Relaxed structures: Mo5Ag

Films of Mo5Ag were cut with (100) or (110) faces. Each has the bulk's composition, and bare surfaces. Indices refer to the conventional cell of the ordered crystal (C2/m). On the cubic axes of the simpler crystal in which Mo and Ag aren't told apart, (100) is of the type {211} and (110) is of the type {211}. The in-plane lattice was held at the bulk's, and all atoms relaxed.

Mo5Ag (C2/m), relaxed in PBEsol:
{"group": "C2/m", "cell": {"a": 9.398, "b": 4.459, "c": 5.461, "beta": 125.44}, "sites": [["Ag", "2a", 0, 0, 0], ["Mo", "2c", 0, 0, 0.5], ["Mo", "4i", 0.1562, 0.5, 0.8384], ["Mo", "4i", 0.1793, 0.5, 0.3508]]}

Mo5Ag (C2/m), relaxed in r2SCAN+SOC:
{"group": "C2/m", "cell": {"a": 9.467, "b": 4.485, "c": 5.509, "beta": 125.51}, "sites": [["Ag", "2a", 0, 0, 0], ["Mo", "2c", 0, 0, 0.5], ["Mo", "4i", 0.1562, 0.5, 0.4735], ["Mo", "4i", 0.1792, 0.5, 0.0073]]}

The (100) surface of Mo5Ag (C2/m), 7.7 Å film, relaxed in r2SCAN:
12
Lattice="4.4845 0 0 0 5.5091 0 0 0 19.5744" pbc="T T F"
Mo 0 1.389 6.78
Mo 0 4.567 6.78
Ag 2.242 2.766 7.536
Mo 2.242 5.462 7.869
Mo 0 0.941 9.135
Mo 0 3.72 9.188
Mo 2.242 1.828 10.439
Mo 2.242 4.558 10.387
Mo 0 2.817 11.705
Ag 0 0.003 12.038
Mo 2.242 1.38 12.794
Mo 2.242 3.712 12.794

The (100) surface of Mo5Ag (C2/m), 7.7 Å film, relaxed in PBEsol:
12
Lattice="4.4587 0 0 0 5.4612 0 0 0 19.5744" pbc="T T F"
Mo 0 1.412 6.817
Mo 0 4.517 6.801
Ag 2.229 2.762 7.518
Mo 2.229 5.427 7.896
Mo 0 0.918 9.155
Mo 0 3.672 9.17
Mo 2.229 1.827 10.42
Mo 2.229 4.534 10.405
Mo 0 2.779 11.679
Ag 0 5.445 12.056
Mo 2.229 1.333 12.757
Mo 2.229 3.69 12.773

The (100) surface of Mo5Ag (C2/m), 7.7 Å film, relaxed in r2SCAN+SOC:
12
Lattice="4.485 0 0 0 5.5088 0 0 0 19.5744" pbc="T T F"
Mo 0 1.39 6.779
Mo 0 4.564 6.78
Ag 2.243 2.766 7.535
Mo 2.243 5.462 7.871
Mo 0 0.941 9.135
Mo 0 3.719 9.186
Mo 2.243 1.828 10.439
Mo 2.243 4.559 10.388
Mo 0 2.816 11.704
Ag 0 0.003 12.039
Mo 2.243 1.379 12.795
Mo 2.243 3.714 12.795

The (110) surface of Mo5Ag (C2/m), 7.7 Å film, relaxed in r2SCAN:
12
Lattice="5.2428 0.0086 0 -2.3503 4.68 0 0 0 19.5038" pbc="T T F"
Mo 2.286 3.171 6.726
Mo 0.44 1.017 6.808
Ag -0.312 3.588 7.491
Mo 3.387 1.256 7.837
Mo 0.978 1.554 9.107
Mo 2.456 3.877 9.09
Mo 3.861 1.948 10.414
Mo 0.097 4.262 10.397
Mo 2.93 4.568 11.667
Ag 1.386 2.228 12.013
Mo 2.985 0.119 12.696
Mo -1.212 2.645 12.778

The (110) surface of Mo5Ag (C2/m), 7.7 Å film, relaxed in PBEsol:
12
Lattice="5.2009 -0.0003 0 -2.3394 4.6518 0 0 0 19.5038" pbc="T T F"
Mo 2.25 3.153 6.748
Mo 0.449 1.008 6.821
Ag -0.325 3.55 7.491
Mo 3.358 1.228 7.846
Mo 0.971 1.55 9.119
Mo 2.441 3.855 9.097
Mo 3.816 1.919 10.407
Mo 0.085 4.224 10.384
Mo 2.899 4.546 11.658
Ag 1.381 2.224 12.013
Mo 2.946 0.114 12.683
Mo -1.194 2.621 12.756

The (110) surface of Mo5Ag (C2/m), 7.7 Å film, relaxed in r2SCAN+SOC:
12
Lattice="5.2432 0.008 0 -2.351 4.6804 0 0 0 19.5038" pbc="T T F"
Mo 2.281 3.171 6.728
Mo 0.444 1.022 6.806
Ag -0.316 3.59 7.491
Mo 3.389 1.254 7.835
Mo 0.979 1.555 9.107
Mo 2.456 3.877 9.092
Mo 3.861 1.947 10.411
Mo 0.095 4.261 10.397
Mo 2.928 4.57 11.668
Ag 1.39 2.226 12.013
Mo 2.981 0.114 12.698
Mo -1.207 2.645 12.776
